Relaxed structures: NiCo2Si6

Films of NiCo2Si6 with (11-20) faces were cut to different thicknesses. Each has the bulk's composition, and bare surfaces. Indices refer to the conventional cell of the ordered crystal (P-3m1). On the cubic axes of the simpler crystal in which Co and Ni aren't told apart, (11-20) is of the type {110}. The in-plane lattice was held at the bulk's, and all atoms relaxed.

NiCo2Si6 (P-3m1), relaxed in PBEsol (GPAW):
{"group": "P-3m1", "cell": {"a": 3.767, "c": 9.287}, "sites": [["Co", "2d", "1/3", "2/3", 0.6677], ["Ni", "1a", 0, 0, 0], ["Si", "2c", 0, 0, 0.2544], ["Si", "2d", "1/3", "2/3", 0.4189], ["Si", "2d", "1/3", "2/3", 0.9123]]}

The (11-20) surface of NiCo2Si6 (P-3m1), 5.6 Å film, relaxed in PBEsol (GPAW):
27
Lattice="9.2868 0 0 0 6.5254 0 0 0 16.7586" pbc="T T F"
Si 0.775 1.045 6.459
Co 3.091 1.089 6.512
Si 2.336 3.239 6.534
Ni 0 3.263 6.511
Si 6.951 3.286 6.534
Co 6.196 5.437 6.512
Si 8.512 5.48 6.459
Si 5.385 1.078 6.551
Si 3.902 5.447 6.551
Ni 0 0 8.379
Si 2.341 0.035 8.379
Si 3.882 2.167 8.379
Co 6.224 2.178 8.379
Si 8.521 2.163 8.379
Co 3.063 4.347 8.379
Si 0.766 4.362 8.379
Si 5.405 4.359 8.379
Si 6.946 6.49 8.379
Co 3.091 1.089 10.247
Si 5.385 1.078 10.208
Si 2.336 3.239 10.225
Ni 0 3.263 10.247
Si 6.951 3.286 10.225
Si 3.902 5.447 10.208
Co 6.196 5.437 10.247
Si 0.775 1.045 10.3
Si 8.512 5.48 10.3

The (11-20) surface of NiCo2Si6 (P-3m1), 7.5 Å film, relaxed in PBEsol (GPAW):
36
Lattice="9.2868 0 0 0 6.5254 0 0 0 18.638" pbc="T T F"
Ni 0 3.263 6.424
Si 0.742 1.005 6.476
Co 3.086 1.098 6.468
Si 5.41 1.106 6.513
Si 6.894 3.222 6.49
Si 2.393 3.304 6.49
Si 3.877 5.42 6.513
Co 6.201 5.428 6.468
Si 8.545 5.52 6.476
Si 2.359 0.032 8.329
Si 3.879 2.175 8.344
Si 8.494 2.174 8.289
Si 0.792 4.351 8.289
Si 5.408 4.351 8.344
Si 6.928 6.494 8.329
Co 6.21 2.163 8.42
Co 3.077 4.362 8.42
Ni 0 0 8.483
Co 3.077 1.1 10.218
Ni 0 3.263 10.155
Co 6.21 5.426 10.218
Si 0.792 1.088 10.349
Si 5.408 1.088 10.294
Si 6.928 3.231 10.309
Si 2.359 3.294 10.309
Si 3.879 5.437 10.294
Si 8.494 5.437 10.349
Si 2.393 0.041 12.148
Si 3.877 2.157 12.125
Si 5.41 4.368 12.125
Si 6.894 6.484 12.148
Ni 0 0 12.214
Co 6.201 2.165 12.17
Si 8.545 2.258 12.162
Si 0.742 4.268 12.162
Co 3.086 4.36 12.17
